Relaxed structures: NaMoO2

In NaMoO2, every Mo atom was replaced by Cr or W. Each began in the structure of NaMoO2, and the atoms and the lattice relaxed within its symmetry.

NaMoO2 (R-3m), relaxed in LDA (VASP):
{"group": "R-3m", "cell": {"a": 2.805, "c": 17.462}, "sites": [["Mo", "3a", 0, 0, 0], ["Na", "3b", 0, 0, 0.5], ["O", "6c", 0, 0, 0.2562]]}

NaMoO2 (R-3m), relaxed in PBE (CP2K):
{"group": "R-3m", "cell": {"a": 2.874, "c": 17.889}, "sites": [["Mo", "3a", 0, 0, 0], ["Na", "3b", 0, 0, 0.5], ["O", "6c", 0, 0, 0.257]]}

NaCrO2 (R-3m), spin-polarized, relaxed in LDA (VASP):
{"group": "R-3m", "cell": {"a": 2.953, "c": 15.474}, "sites": [["Cr", "3a", 0, 0, 0], ["Na", "3b", 0, 0, 0.5], ["O", "6c", 0, 0, 0.2677]]}

NaCrO2 (R-3m), spin-polarized, relaxed in PBE (CP2K):
{"group": "R-3m", "cell": {"a": 3.024, "c": 16.04}, "sites": [["Cr", "3a", 0, 0, 0], ["Na", "3b", 0, 0, 0.5], ["O", "6c", 0, 0, 0.2683]]}

NaWO2 (R-3m), relaxed in PBEsol (GPAW):
{"group": "R-3m", "cell": {"a": 2.811, "c": 18.02}, "sites": [["Na", "3b", 0, 0, 0.5], ["O", "6c", 0, 0, 0.2561], ["W", "3a", 0, 0, 0]]}

NaWO2 (R-3m), relaxed in LDA (VASP):
{"group": "R-3m", "cell": {"a": 2.796, "c": 17.729}, "sites": [["Na", "3b", 0, 0, 0.5], ["O", "6c", 0, 0, 0.2551], ["W", "3a", 0, 0, 0]]}

NaWO2 (R-3m), relaxed in PBE (CP2K):
{"group": "R-3m", "cell": {"a": 2.837, "c": 18.184}, "sites": [["Na", "3b", 0, 0, 0.5], ["O", "6c", 0, 0, 0.2564], ["W", "3a", 0, 0, 0]]}

NaCrO2 (R-3m), held on the lattice of NaMoO2, spin-polarized, relaxed in PBEsol (GPAW):
{"group": "R-3m", "cell": {"a": 2.826, "c": 17.73}, "sites": [["Cr", "3a", 0, 0, 0], ["Na", "3b", 0, 0, 0.5], ["O", "6c", 0, 0, 0.2695]]}

NaCrO2 (R-3m), held on the lattice of NaMoO2, spin-polarized, relaxed in LDA (VASP):
{"group": "R-3m", "cell": {"a": 2.805, "c": 17.463}, "sites": [["Cr", "3a", 0, 0, 0], ["Na", "3b", 0, 0, 0.5], ["O", "6c", 0, 0, 0.2692]]}

NaCrO2 (R-3m), held on the lattice of NaMoO2, spin-polarized, relaxed in PBE (CP2K):
{"group": "R-3m", "cell": {"a": 2.874, "c": 17.886}, "sites": [["Cr", "3a", 0, 0, 0], ["Na", "3b", 0, 0, 0.5], ["O", "6c", 0, 0, 0.2698]]}
